Computed properties of Al2Ga2PSb3 (Amm2)

Al2Ga2PSb3 was built from Ga4PSb3 (Amm2; itself made from GaSb by substitution) by replacing 50% of the Ga by Al in an ordered pattern.

Method
We optimised the atoms and lattice with plane-wave PBEsol in VASP, keeping the symmetry. We then ran r2SCAN (VASP) on the result. For comparison we relaxed it with the machine-learned potential PET-OMAD-S.

Computing times, on virtual CPUs of a shared server
Method | k-points | One run
PBEsol (VASP) | 6×4×4 | 97 s on 1 CPU
r2SCAN (VASP) | 6×4×4 | 5.4 min on 1 CPU
r2SCAN0 (VASP) | 3×2×2 | 5.1 min on 1 CPU
PET-OMAD-S | n/a | under 1 s on 1 CPU
One run is the wall time to compute the 8-atom cell from scratch, at fixed geometry with those k-points, plus any analysis of its bands, orbitals and charges, which differs between methods.

The formation energy's elemental references include orthorhombic P.

Structure
The crystal is orthorhombic (Amm2). Its primitive cell in POSCAR format:
Al2Ga2PSb3
1.0
4.2221 0 0
0 4.2244 5.9677
0 -4.2244 5.9677
P Ga Al Sb
1 2 2 3
Direct
0 0.6259 0.6259
0 0.5082 0.9782
0 0.9782 0.5082
0.5 0.5157 0.5157
0.5 0.9982 0.9982
0.5 0.6212 0.1267
0 0.1259 0.1259
0.5 0.1267 0.6212

Properties
Method | Band gap (eV) | Formation energy (eV/atom) | Volume per atom (Å³) | Bulk modulus (GPa)
PBEsol | 0.14 | −0.146 | 26.61 | 58
PET-OMAD-S | n/a | −0.158 | 26.48 | 56
r2SCAN | 0.50 | n/a | n/a | n/a

The PBEsol gap is so narrow that the bands may be crossed or inverted.

Stability
At 0 K, PBEsol finds no imaginary vibration at the zone centre, though local-orbital PBEsol in the program CP2K finds it unstable, with imaginary vibration at the zone centre (down to 110i cm⁻¹). Its PBEsol energy of mixing from Ga4PSb3 and Al4PSb3 in the Amm2 structure is +6 meV/atom.